Ni6MnO8 (Fm-3m)

The starting structure is Materials Project mp-19442.

VASP relaxed the atoms and the lattice in PBE+U, with PBE PAW potentials (O, Mn_pv, Ni_pv), a 520 eV cutoff, Gaussian smearing of 0.05 eV, U = 3.9 eV on Mn d, U = 6.2 eV on Ni d and 5×5×5 k-points along the computed cell's own vectors. r2SCAN was run once at that geometry, with no U, from the same starting spins. The spins are collinear and spin–orbit coupling is left out, so no moment has an orbital part. An atom's moment is the part within a sphere round it, so the atoms' moments needn't add up to the cell's. In a test, such moments on V to Ni lay typically 0.2 to 0.4 μB from measured ordered moments. In a test, a search of spin orders like the one below ended with antiparallel spins for three in four known antiferromagnets, and with parallel ones for seven in eight ferromagnets.

Computing times, on virtual CPUs of a shared Intel Xeon server
Method | k-points | Work | Runs | Total CPU time
PBE+U (VASP) | 5×5×5 | 1 cell of 15 atoms, relaxed | 12 | 87 min
r2SCAN (VASP) | 5×5×5 | 1 cell of 15 atoms, fixed geometry | 1 | 25 min
A total includes any relaxation, mostly from another method's geometry, and further runs for band edges, spin states, other properties or references, whose cells and meshes can differ.

The PBE+U formation energy is against the pure elements, each relaxed by the same method but with no U on Mn or Ni. It includes the fitted corrections of Wang et al. (2021) that the Materials Project uses: −0.687 eV for each O, −1.668 eV for each Mn and −2.541 eV for each Ni. In a test on known compounds, such values lay typically 0.05 eV per atom from measured enthalpies, and over 0.18 in one case of ten. It doesn't show whether the crystal is stable against other compounds.

The crystal is cubic (Fm-3m). Its 15-atom cell in POSCAR format:
Ni6MnO8
1.0
0 4.2014 4.2014
4.2014 0 4.2014
4.2014 4.2014 0
O Mn Ni
8 1 6
Direct
0.7705 0.7705 0.2295
0.7705 0.2295 0.7705
0.2295 0.7705 0.2295
0.7705 0.2295 0.2295
0.2295 0.7705 0.7705
0.2295 0.2295 0.7705
0.25 0.25 0.25
0.75 0.75 0.75
0 0 0
0 0 0.5
0 0.5 0
0.5 0 0.5
0.5 0 0
0 0.5 0.5
0.5 0.5 0

Spin moments in μB, in the same order of atoms:
PBE+U: −0.03 −0.03 −0.03 −0.03 −0.03 −0.03 0.00 0.00 3.12 1.76 1.76 −1.74 1.76 −1.74 −1.74
r2SCAN: −0.01 −0.01 −0.01 −0.01 −0.01 −0.01 0.00 0.00 2.93 1.61 1.61 −1.59 1.61 −1.59 −1.59

Property | Method and value
Net spin moment of the 15-atom cell | PBE+U gives 3.00 μB, r2SCAN gives 3.00 μB
Formation energy | PBE+U gives −1.384 eV/atom
Volume | PBE+U gives 9.89 Å³ per atom

In PBE+U the state given has antiparallel spins that don't cancel, and a gap at the computed k-points. Its spins started with sizes of 5 μB on Mn and 3 μB on Ni. The crystal was first relaxed from a start with parallel spins, and two other patterns of signs were then tried at that geometry. The lower lay 64 meV per atom of Mn or Ni below the first state, so it was relaxed in its turn and is the one given. The first had parallel spins, with a net moment of 15.00 μB for this cell. An order that wasn't tried may lie lower. The relaxation kept the symmetry of the atoms and their starting spins. Any distortions of under 0.02 Å were then averaged out.

The measured lattice constant a is 8.32 Å (Taguchi, 1998), while PBE+U gives 8.403 Å.